Relaxed structures: La2PbSnO6

In La2PbSnO6, one O atom in 24 (3-fold site) was replaced by N, P or Cl. All runs used one cell of 40 atoms, in which the atoms and the lattice relaxed.

La2PbSnO6 (R3), relaxed in r2SCAN+rVV10:
{"group": "R3", "cell": {"a": 6.028, "c": 15.16}, "sites": [["La", "3a", 0, 0, 0.2305], ["La", "3a", 0, 0, 0.7354], ["O", "9b", 0.0023, 0.267, 0.6065], ["O", "9b", 0.0521, 0.7046, 0.1178], ["Pb", "3a", 0, 0, 0.9999], ["Sn", "3a", 0, 0, 0.5154]]}

N substituting for O (3-fold site) in La2PbSnO6 (R3), 1 in 24, spin-polarized, relaxed in r2SCAN:
40
Lattice="-0.0044 6.9844 5.1134 -6.0451 -3.4716 5.0912 6.0085 -3.4557 5.0598" pbc="T T T"
Sn 3.027 -1.756 2.801
Sn -3.03 -1.718 2.759
Sn 0.006 3.496 2.806
La -0.013 -0.007 3.519
O -1.436 -1.773 4.123
O 2.213 -0.344 4.175
O -0.873 2.109 4.181
Pb 5.971 -3.442 5.058
Pb 2.993 1.764 5.094
Pb -2.947 1.654 5.202
La -3.043 -1.777 6.119
La 2.996 -1.693 6.154
La -0.028 3.522 6.163
O 0.697 -1.623 6.837
N -1.94 0.308 6.814
O -1.96 -3.762 6.883
O 4.078 -3.711 6.861
O -5.305 -1.653 6.946
O 4.213 0.242 6.885
O 1.105 1.527 6.927
O -2.338 3.599 6.871
O 1.197 5.404 6.96
Sn -0.067 0.057 7.796
La -0.029 -3.407 8.555
La 2.99 1.72 8.617
La -3.036 1.778 8.65
O 2.217 -3.712 9.203
O -0.916 -1.321 9.169
O 1.6 -0.109 9.233
O -3.887 3.913 9.244
O -1.414 -5.166 9.279
O -4.476 0.029 9.312
O -0.758 1.442 9.267
O 5.222 1.442 9.252
O 2.248 3.843 9.309
Pb 0.026 3.526 10.175
La -0.01 0.036 11.184
O 1.045 -1.964 11.966
O -2.261 0.107 12.02
O 1.163 2.013 11.964

N substituting for O (3-fold site) in La2PbSnO6 (R3), 1 in 24, spin-polarized, relaxed in PBEsol:
40
Lattice="-0.0044 6.9477 5.1011 -6.011 -3.4547 5.0808 5.9812 -3.4426 5.0548" pbc="T T T"
Sn -3.016 -1.715 2.752
Sn 3.011 -1.746 2.792
Sn 0.008 3.478 2.794
La -0.016 -0.009 3.492
O -1.421 -1.759 4.129
O 2.183 -0.348 4.183
O -0.861 2.087 4.188
Pb 0.03 -3.443 5.058
Pb 5.951 -3.429 5.055
Pb 2.979 1.751 5.082
Pb -2.935 1.652 5.187
La -3.022 -1.76 6.092
La 2.986 -1.689 6.12
La -0.027 3.498 6.132
O 0.714 -1.639 6.833
N -1.935 0.306 6.796
O -1.939 -3.72 6.878
O 4.064 -3.682 6.859
O -5.266 -1.666 6.935
O 4.178 0.236 6.874
O 1.112 1.537 6.912
O -2.316 3.554 6.858
O 1.169 5.376 6.945
Sn -0.07 0.055 7.771
La -0.024 -3.394 8.518
La 2.98 1.712 8.571
La -3.014 1.763 8.607
O 2.194 -3.707 9.213
O -0.886 -1.329 9.179
O 1.603 -0.089 9.226
O 5.189 1.426 9.249
O -3.854 3.874 9.24
O -1.401 -5.127 9.277
O -4.444 0.034 9.303
O -0.768 1.432 9.264
O 2.246 3.81 9.3
La -0.006 0.029 11.139
O 1.062 -1.944 11.945
O -2.235 0.089 11.995
O 1.139 1.989 11.951

N substituting for O (3-fold site) in La2PbSnO6 (R3), 1 in 24, spin-polarized, relaxed in r2SCAN+rVV10:
40
Lattice="-0.0028 6.9865 4.9897 -6.0495 -3.4738 4.9677 6.0217 -3.461 4.9453" pbc="T T T"
Sn 3.031 -1.759 2.727
Sn -3.032 -1.716 2.669
Sn 0.006 3.502 2.713
La -0.015 -0.006 3.515
O -1.445 -1.772 4.025
O 2.219 -0.358 4.091
O -0.891 2.126 4.063
Pb 5.989 -3.444 4.958
Pb 3 1.765 4.978
Pb -2.961 1.664 5.088
La -3.031 -1.773 6.006
La -0.025 3.522 6.047
La 3.003 -1.695 6.06
O 0.668 -1.642 6.63
N -1.932 0.323 6.644
O -2.364 3.6 6.649
O -1.939 -3.786 6.683
O 4.116 -3.729 6.671
O -5.322 -1.661 6.749
O 4.231 0.277 6.674
O 1.126 1.51 6.738
O 1.201 5.428 6.772
Sn -0.062 0.047 7.599
La -0.023 -3.415 8.42
La 2.999 1.712 8.487
La -3.026 1.77 8.519
O 2.233 -3.713 8.974
O -0.888 -1.331 8.973
O 1.612 -0.135 8.996
O 5.238 1.444 9.024
O -3.876 3.916 9.014
O -1.419 -5.172 9.068
O -4.498 0.042 9.099
O -0.746 1.416 9.065
O 2.271 3.844 9.104
Pb 0.037 3.524 9.931
La -0.009 0.027 10.961
O 1.084 -1.99 11.639
O 1.18 2.031 11.638
O -2.29 0.095 11.694

N substituting for O (3-fold site) in La2PbSnO6 (R3), 1 in 24, spin-polarized, relaxed in HSE06:
40
Lattice="-0.0057 6.9479 5.2293 -6.009 -3.4482 5.2011 5.9585 -3.4257 5.1567" pbc="T T T"
Sn -3.011 -1.703 2.847
Sn 3.004 -1.745 2.871
Sn 0.006 3.474 2.897
La -0.012 -0.004 3.498
O -1.421 -1.747 4.225
O 2.19 -0.325 4.254
O -0.853 2.077 4.288
Pb -2.914 1.63 5.29
La -3.045 -1.773 6.206
La 2.967 -1.671 6.228
La -0.034 3.505 6.26
O 4.006 -3.654 7.037
O 0.724 -1.586 7.028
N -1.941 0.287 6.976
O -1.987 -3.71 7.064
O -5.249 -1.625 7.131
O 4.166 0.204 7.08
O 1.066 1.543 7.102
O -2.281 3.598 7.094
O 1.179 5.343 7.145
Sn -0.069 0.07 7.983
La -0.039 -3.375 8.644
La 2.962 1.719 8.708
La -3.033 1.788 8.753
O -0.935 -1.303 9.347
O 2.177 -3.671 9.405
O -0.77 1.464 9.45
O -1.402 -5.125 9.465
O 1.593 -0.086 9.452
O -4.428 0.028 9.509
O 5.168 1.442 9.458
O 2.215 3.819 9.498
O -3.88 3.893 9.459
Pb -3.041 -1.688 10.372
Pb 0.016 3.515 10.37
Pb 5.905 3.531 10.353
La -0.012 0.053 11.379
O 0.984 -1.907 12.273
O -2.215 0.13 12.319
O 1.136 1.986 12.261

P substituting for O (3-fold site) in La2PbSnO6 (R3), 1 in 24, spin-polarized, relaxed in r2SCAN:
40
Lattice="0.1135 6.9416 5.25 -6.0864 -3.4984 5.1574 6.1121 -3.3813 5.2625" pbc="T T T"
Sn 3.035 -1.58 2.963
Sn -0.045 3.519 3.035
O -1.023 -2.181 3.346
La -0.054 -0.005 3.574
O 2.174 -0.158 4.351
O -0.914 2.157 4.354
Pb -0.125 -3.344 5.133
Pb 3.06 1.801 5.312
La -3.512 -2.184 6.166
La 3.171 -1.572 6.327
P -1.467 -0.142 6.495
La 0.038 3.58 6.488
O -2.382 3.322 6.828
O 4.134 -3.705 6.875
O 1.469 5.722 7.039
O -1.934 -3.63 7.2
O -5.545 -1.663 7.166
O 1.346 1.672 7.218
O 4.275 0.374 7.293
O 1.199 -1.606 7.444
Sn -2.898 5.048 7.922
Sn 0.307 0.102 8.227
La 0.134 -3.4 8.685
La -2.99 1.561 8.709
La 3.133 1.962 8.906
O 2.387 -4.021 9.44
O -3.473 3.623 9.391
O -1.456 -5.127 9.513
O -0.664 1.562 9.473
O 2.17 4.026 9.529
O -0.558 -1.289 9.606
O -4.515 -0.046 9.601
O 1.789 0.208 9.676
O 5.317 1.534 9.735
Pb 3.099 -1.596 10.407
Pb 6.046 3.513 10.456
La 0.06 0.038 11.551
O -2.163 0.208 12.415
O 1.346 1.886 12.356
O 1.075 -1.897 12.524

P substituting for O (3-fold site) in La2PbSnO6 (R3), 1 in 24, spin-polarized, relaxed in PBEsol:
40
Lattice="0.1184 6.8982 5.2037 -6.0546 -3.4955 5.1308 6.0756 -3.3701 5.2356" pbc="T T T"
Sn 3.032 -1.586 2.942
Sn -0.035 3.501 2.989
O -1.007 -2.182 3.316
La -0.043 -0.015 3.541
O 2.172 -0.159 4.319
O -0.876 2.131 4.33
Pb -0.121 -3.328 5.143
Pb 3.077 1.81 5.286
La -3.484 -2.206 6.141
La 3.137 -1.57 6.27
P -1.474 -0.165 6.423
La 0.035 3.553 6.415
O -2.37 3.28 6.777
O 4.115 -3.654 6.878
O 1.466 5.685 6.973
O -1.888 -3.64 7.134
O -5.508 -1.696 7.107
O 4.233 0.36 7.229
O 1.31 1.686 7.197
O 1.159 -1.638 7.375
Sn -2.878 5.026 7.862
Sn 0.273 0.083 8.167
La -2.961 1.55 8.62
La 0.129 -3.397 8.658
La 3.102 1.921 8.841
O -3.496 3.594 9.322
O 2.36 -4.001 9.43
O -1.421 -5.097 9.469
O -4.469 -0.025 9.531
O -0.696 1.506 9.47
O 2.205 3.986 9.507
O -0.592 -1.322 9.57
O 1.769 0.161 9.617
O 5.266 1.506 9.671
Pb 3.087 -1.642 10.335
Pb 6.027 3.487 10.389
La 0.068 0.032 11.472
O -2.138 0.141 12.343
O 1.33 1.891 12.261
O 1.087 -1.906 12.403

P substituting for O (3-fold site) in La2PbSnO6 (R3), 1 in 24, spin-polarized, relaxed in r2SCAN+rVV10:
40
Lattice="0.1121 6.9358 5.1621 -6.0801 -3.4933 5.0698 6.1085 -3.3796 5.1742" pbc="T T T"
Sn 3.024 -1.584 2.89
Sn -0.046 3.521 2.956
O -1.033 -2.174 3.302
La -0.066 -0.006 3.528
O 2.167 -0.154 4.253
O -0.935 2.156 4.257
Pb -0.117 -3.326 5.104
Pb 3.081 1.798 5.234
La -3.507 -2.164 6.091
La 3.188 -1.57 6.237
P -1.483 -0.128 6.4
La 0.038 3.557 6.39
O 4.128 -3.714 6.732
O -2.388 3.319 6.705
O 1.455 5.713 6.877
O -1.921 -3.642 7.045
O -5.597 -1.664 6.981
O 4.276 0.421 7.132
O 1.372 1.653 7.094
O 1.189 -1.619 7.307
Sn -2.896 5.05 7.78
Sn 0.319 0.1 8.084
La 0.137 -3.395 8.599
La -2.973 1.555 8.626
La 3.127 1.965 8.821
O -3.494 3.63 9.236
O -1.459 -5.118 9.337
O 2.39 -4.013 9.297
O -0.637 1.567 9.332
O -4.526 -0.06 9.428
O 2.167 4.033 9.372
O -0.54 -1.282 9.47
O 1.8 0.188 9.531
O 5.324 1.523 9.564
Pb 3.085 -1.608 10.246
Pb 6.07 3.506 10.262
La 0.062 0.046 11.393
O 1.351 1.918 12.124
O -2.195 0.194 12.168
O 1.117 -1.909 12.283

Cl substituting for O (3-fold site) in La2PbSnO6 (R3), 1 in 24, relaxed in r2SCAN:
40
Lattice="0.091 7.0191 5.263 -6.0577 -3.5082 5.1581 6.1799 -3.4733 5.319" pbc="T T T"
Sn 3.039 -1.672 2.966
Sn 0.124 3.416 3.089
La -0.092 -0.117 3.588
O -1.521 -2.128 3.892
O 2.131 -0.305 4.353
O -0.606 2.063 4.517
Pb 3.028 1.758 5.168
La -3.382 -2.125 5.974
La 3.22 -1.539 6.32
La -0.01 3.368 6.539
Cl -1.453 -0.109 6.613
O -2.345 2.995 6.754
O -2.04 -3.666 7.149
O 1.563 1.483 7.078
O 1.277 5.442 7.217
O -5.274 -1.768 7.25
O 4.129 -3.439 7.354
O 1.186 -1.521 7.482
O 4.473 0.128 7.484
Sn 2.977 -5.083 7.984
Sn 0.532 0.176 8.349
La 0.018 -3.351 8.737
La -2.949 1.792 8.67
La 3.395 1.936 8.789
O -0.497 1.878 8.887
O -1.386 -5.104 9.513
O -4.083 3.567 9.452
O 2.081 -4.069 9.58
O -4.265 -0.063 9.564
O 2.36 3.916 9.595
O -0.492 -1.009 9.674
O 1.895 0.44 9.837
O 5.486 1.361 9.829
Pb 3.24 -1.545 10.188
Pb 0.189 3.518 10.427
Pb 6.086 3.418 10.63
La 0.294 -0.05 11.746
O 1.127 2.155 12.29
O -1.981 0.232 12.428
O 1.218 -2.063 12.54

Cl substituting for O (3-fold site) in La2PbSnO6 (R3), 1 in 24, relaxed in PBEsol:
40
Lattice="0.0932 6.9475 5.2009 -6.036 -3.4773 5.1008 6.179 -3.4525 5.2782" pbc="T T T"
Sn 3.042 -1.671 2.936
Sn 0.109 3.381 3.026
La -0.069 -0.124 3.556
O -1.474 -2.064 3.935
O 2.151 -0.309 4.331
O -0.631 2.032 4.462
Pb 3.055 1.748 5.146
La -3.327 -2.093 5.898
La 3.203 -1.573 6.261
La 0.005 3.346 6.438
Cl -1.464 -0.058 6.531
O -2.364 3.105 6.72
O 1.556 1.485 7.02
O -1.991 -3.643 7.058
O -5.246 -1.776 7.142
O 1.274 5.353 7.145
O 4.235 -3.479 7.185
O 1.159 -1.547 7.374
O 4.456 0.129 7.361
Sn 3.022 -5.133 7.905
Sn 0.511 0.156 8.257
La -2.947 1.749 8.572
La 0.067 -3.361 8.671
La 3.378 1.891 8.726
O -0.544 1.846 8.778
O -3.975 3.591 9.284
O -1.347 -5.091 9.44
O 2.143 -3.986 9.504
O -4.275 -0.049 9.48
O 2.388 3.861 9.542
O -0.493 -1.059 9.585
O 5.465 1.35 9.719
O 1.854 0.43 9.764
Pb 3.207 -1.548 10.126
Pb 0.179 3.454 10.341
Pb 6.08 3.43 10.532
La 0.288 -0.078 11.644
O 1.141 2.062 12.211
O -1.975 0.175 12.285
O 1.276 -2.065 12.375

Cl substituting for O (3-fold site) in La2PbSnO6 (R3), 1 in 24, relaxed in HSE06:
40
Lattice="0.0876 6.991 5.3691 -6.0365 -3.4878 5.2572 6.1447 -3.4485 5.4082" pbc="T T T"
Sn 3.013 -1.651 3.063
Sn 0.128 3.402 3.152
La -0.106 -0.11 3.603
O -1.531 -2.053 4.065
O 2.07 -0.31 4.462
O -0.596 2.054 4.588
Pb 2.979 1.717 5.23
La -3.351 -2.086 6.089
La 3.214 -1.538 6.425
La 0 3.337 6.606
Cl -1.44 -0.077 6.744
O -2.321 3.006 6.853
O 1.553 1.504 7.202
O -2.09 -3.601 7.363
O -5.23 -1.736 7.405
O 1.239 5.362 7.426
O 4.059 -3.442 7.49
O 1.202 -1.486 7.62
O 4.436 0.093 7.661
Sn 2.936 -5.035 8.184
Sn 0.536 0.191 8.491
La -0.013 -3.326 8.814
La -2.951 1.808 8.769
La 3.394 1.937 8.883
O -0.509 1.884 9.018
O -1.413 -5.019 9.717
O 2.009 -4.056 9.749
O -4.227 -0.065 9.704
O -0.493 -0.993 9.809
O -4.035 3.47 9.798
O 2.36 3.886 9.783
O 1.89 0.475 9.976
O 5.458 1.368 10
Pb 3.237 -1.498 10.375
Pb 0.208 3.489 10.554
Pb 6.067 3.387 10.812
La 0.257 -0.034 11.884
O 1.106 2.105 12.553
O -1.941 0.28 12.721
O 1.149 -1.985 12.813
